Zr2S3Se (C2/m)

The starting structure is a calculated one from the Alexandria database (agm003428624).

Method
HSE06+D3: hybrid DFT (VASP), gave the structure
r2SCAN+D3(BJ): meta-GGA DFT (our DFT code), relaxed for itself
PET-OMat-S+D3(BJ): machine-learned potential, relaxed for itself

Computing times, on virtual CPUs of a shared AMD EPYC server
Method | k-points | One run
HSE06+D3 (VASP) | 3×3×3 | not given
r2SCAN+D3(BJ) (our DFT code) | 6×6×6 | 2.4 min on 1 CPU
r2SCAN+rVV10 (our DFT code) | 6×6×6 | 74 s on 1 CPU
HLE17 (VASP) | 6×6×6 | not given
HSE03 (our DFT code) | 4×4×4 | 45 s on 4 CPUs
PET-OMat-S+D3(BJ) | n/a | under 1 s on 1 CPU
One run is the wall time to compute the 12-atom cell from scratch, at fixed geometry with those k-points, plus any analysis of its bands, orbitals and charges, which differs between methods. Semilocal runs correct the energies, forces and stresses of HSE06+D3 (VASP) for a coarse k-mesh, and a single run's time leaves them out.

The formation energy's elemental references include the S8 molecule. HSE06+D3 (VASP): In tests on layered crystals, this functional mostly had a layer's own lattice within 1%, but put the layers 2 to 3% too far apart. The HSE06+D3 k-mesh is coarse, which can put its gap about 0.1 eV off.

Structure
The crystal is monoclinic (C2/m). Its primitive cell in extended XYZ format, in Å:
12
Lattice="0 3.694 0 8.0737 -1.847 -0.3266 -0.392 -1.847 -9.8829" pbc="T T T"
S 0.263 1.847 -7.931
S 7.418 -1.847 -2.278
S 5.107 -1.847 -9.618
S 2.575 1.847 -0.592
S 1.262 1.847 -4.519
S 6.419 -1.847 -5.69
Se 4.365 0 -3.25
Se 3.317 0 -6.96
Zr 2.665 -1.847 -8.798
Zr 5.017 1.847 -1.412
Zr 6.945 0 -3.991
Zr 0.737 0 -6.218

Stability
At 0 K, rVV10 in our DFT code finds no imaginary vibration at the zone centre.

Properties
Property | Method and value
Band gap (eV) | HSE06+D3 gives 1.41, r2SCAN+D3(BJ) gives 0.93
Formation energy (eV/atom) | r2SCAN+D3(BJ) gives −1.796, PET-OMat-S+D3(BJ) gives −1.578
Volume per atom (Å³) | HSE06+D3 gives 24.60, r2SCAN+D3(BJ) gives 24.09, PET-OMat-S+D3(BJ) gives 23.04
Bulk modulus (GPa) | PET-OMat-S+D3(BJ) gives 37

In HSE06+D3 the gap is indirect; the valence edge is mainly S p and Se p. Local-orbital LDA in the program GPAW disagrees on the band gap, giving 0.45 eV. All-electron LDA in the program FLEUR disagrees on the band gap, giving 0.55 eV.